Relaxed structures: In4SeS3

In In4SeS3, one S atom in 12 (site 1 of 3) was replaced by N, I or Bi. All runs used one cell of 32 atoms, in which the atoms and the lattice relaxed.

N substituting for S (site 1 of 3) in In4SeS3 (Pm), 1 in 12, relaxed in PBEsol (VASP):
32
Lattice="8.637 0 -0.0457 4.3185 -7.8793 -0.0229 -4.2783 0 -10.7723" pbc="T T T"
In 0.573 -7.869 -9.635
In 4.855 -7.869 -9.561
In 4.855 -3.95 -9.561
In 0.573 -3.95 -9.635
S 2.226 -5.909 -9.185
S 6.499 -5.909 -9.241
S -2.127 -1.973 -9.201
S 2.191 -1.966 -9.224
Se 4.36 -7.874 -6.981
Se 0.073 -3.939 -7.01
Se 4.36 -3.944 -6.981
Se 4.392 0 -7.033
In 6.892 -5.909 -6.731
In 2.543 -1.961 -6.714
In 6.861 -1.979 -6.737
In 2.469 -5.909 -6.635
In 5.993 -5.909 -4.084
In 5.998 -1.975 -4.065
In 1.679 -1.965 -4.042
S 4.362 -7.878 -3.787
S 8.726 -7.848 -3.832
In 1.843 -5.909 -3.833
S 8.726 -3.971 -3.832
S 4.362 -3.941 -3.787
N 11.017 -5.909 -1.834
S 6.565 -5.909 -1.637
S 2.22 -2.007 -1.599
S 6.539 -1.933 -1.622
In 12.219 -7.614 -1.388
In 8.183 -3.908 -1.386
In 3.865 -0.032 -1.363
In 3.582 -4.205 -1.342

I substituting for S (site 1 of 3) in In4SeS3 (Pm), 1 in 12, relaxed in PBEsol (VASP):
32
Lattice="8.6219 0 -0.0296 4.311 -8.0641 -0.0148 -4.2884 0 -11.0088" pbc="T T T"
In 4.838 -4.013 -9.743
In 0.527 -0.019 -9.728
In 4.782 -0.005 -9.66
In 0.471 -4.027 -9.646
S 2.116 -6.048 -9.442
S 6.47 -6.048 -9.39
S -2.152 -2.019 -9.385
S 2.159 -2.013 -9.399
Se -0.001 -4.031 -7.05
Se 4.339 -4.023 -7.125
Se 0.028 -0.009 -7.11
Se 4.31 -0.001 -7.065
In 2.575 -6.048 -6.958
In 2.505 -2.024 -6.876
In 6.816 -2.008 -6.89
In 6.787 -6.048 -6.85
In 10.087 -6.048 -4.427
In 5.933 -6.048 -4.16
In 1.714 -2.042 -4.181
In 6.025 -1.991 -4.196
S 4.348 -3.979 -3.888
S 8.606 -4.006 -3.868
S 0.037 -0.053 -3.873
S 4.295 -0.026 -3.853
S 6.449 -6.048 -1.657
S 2.201 -2 -1.663
S 6.512 -2.032 -1.677
I 10.877 -6.048 -1.623
In 8.101 -8.028 -1.363
In 8.101 -4.068 -1.363
In 4.229 -3.69 -1.371
In -0.082 -0.342 -1.356

Bi substituting for S (site 1 of 3) in In4SeS3 (Pm), 1 in 12, relaxed in PBEsol (VASP):
32
Lattice="8.7263 0 0.017 4.3631 -8.0733 0.0085 -4.3867 0 -10.9382" pbc="T T T"
In 0.48 -0.044 -9.656
In 0.577 -4.004 -9.627
In 4.843 -3.992 -9.647
In -3.786 -0.032 -9.635
S 2.158 -6.055 -9.342
S 6.425 -6.055 -9.282
S -2.189 -2.04 -9.307
S 2.174 -1.996 -9.298
Se -0.026 -4.041 -7.064
Se 4.342 -4.024 -7.053
Se -0.022 -0.013 -7.062
Se 8.7 -8.069 -7.047
In 2.556 -6.055 -6.837
In 6.897 -6.055 -6.763
In 2.556 -2.009 -6.784
In 6.919 -2.027 -6.775
In 10.292 -6.055 -4.222
In 5.957 -6.055 -4.101
In 1.707 -1.993 -4.112
In 6.07 -2.044 -4.104
S 8.723 -3.95 -3.851
S 4.36 -0.087 -3.859
S 4.406 -4.002 -3.772
S 0.043 -0.035 -3.78
S 6.578 -6.055 -1.654
S 6.616 -2.115 -1.617
S 2.252 -1.921 -1.625
In 8.237 -7.992 -1.375
Bi 10.873 -6.055 -1.423
In 8.237 -4.118 -1.375
In 3.961 -3.812 -1.282
In 8.324 -0.224 -1.273
